Sc2InAl3N6 (P-3m1)

The starting structure is that of ScN (Fm-3m), with 1/2 of the Sc replaced by Al and 1/6 of the Sc replaced by In in one ordered arrangement.

Method
Structure relaxed by r2SCAN in the program VASP. Also run on that structure: the hybrid HSE06 (VASP).

Computing times, on virtual CPUs of a shared Intel Xeon server
Method | k-points | One run
r2SCAN (VASP) | 9×9×2 | 2.7 min on 1 CPU
mBJ (VASP) | 9×9×2 | 23 min on 1 CPU
r2SCANh (VASP) | 5×5×1 | 10 min on 2 CPUs
HSE06 (VASP) | 5×5×1 | 13 min on 2 CPUs
HSE06+BSE (VASP) | 11×11×2 | 18 min on 16 CPUs
One run is the wall time to compute the 12-atom cell from scratch, at fixed geometry with those k-points, plus any analysis of its bands, orbitals and charges, which differs between methods. The time of a method with +BSE in its name includes its semilocal bands and screening, but not the run whose gap it borrows.

For the thermal conductivity, force constants were fitted to randomly displaced supercells, with k-meshes of their own, for the phonons' Boltzmann equation with three-phonon, four-phonon and isotope scattering. The crystal is perfect, ordered and at its 0 K volume, and conduction and scattering by electrons are left out. With r2SCAN or PBEsol, half of about 90 measured crystals came within a fifth and nine in ten within a factor of 2, not counting the softest and most anharmonic, for which no value is given. Heat that tunnels between modes is added, by Wigner's formula. Where no program gave Born charges under r2SCAN, PBEsol's were used, which in eleven tests changed a value by up to 4%. A random alloy can conduct several times less than an ordered one, and tens of times less if its masses differ widely. A learned potential lacks long-range dipole forces, and is typically 10 to 25% from DFT.

Properties
Property | Method and value
Band gap (eV) | r2SCAN gives 1.62, HSE06 gives 2.37
Formation energy (eV/atom) | r2SCAN gives −1.369
Volume per atom (Å³) | r2SCAN gives 10.05
Mean lattice thermal conductivity at 300 K (W/(m K)) | r2SCAN gives 12.5

In r2SCAN the gap is indirect; the valence edge is mainly N p; the conduction edge is mainly Sc d. GAM in the program VASP disagrees on the formation energy, giving −0.392 eV/atom. Excitons were added by the Bethe-Salpeter equation (HSE06+BSE, in VASP), on r2SCAN bands moved rigidly to the gap of HSE06. The equation's k-mesh and limited bands can put its refractive index 5% off, or 10% near the absorption edge. HSE06's gap is often 1 to 3 eV too narrow in a wide-gap crystal, and about 1 eV in a thin film, which puts the excitons too low by as much, and an index up to 15% too high. In HSE06+BSE, the mean refractive index at 589 nm is 2.74.

Stability
At 0 K, r2SCAN finds no imaginary vibration at the zone centre.

Structure
data_Sc2InAl3N6
_symmetry_space_group_name_H-M 'P-3m1'
_symmetry_Int_Tables_number 164
_cell_length_a 3.051
_cell_length_b 3.051
_cell_length_c 14.949
_cell_angle_alpha 90
_cell_angle_beta 90
_cell_angle_gamma 120
loop_
_atom_site_label
_atom_site_fract_x
_atom_site_fract_y
_atom_site_fract_z
N1 0.6667 0.3333 0.0754
N2 0 0 0.2536
N3 0.3333 0.6667 0.4029
Al1 0 0 0
Al2 0.6667 0.3333 0.3289
Sc1 0.3333 0.6667 0.1644
In1 0 0 0.5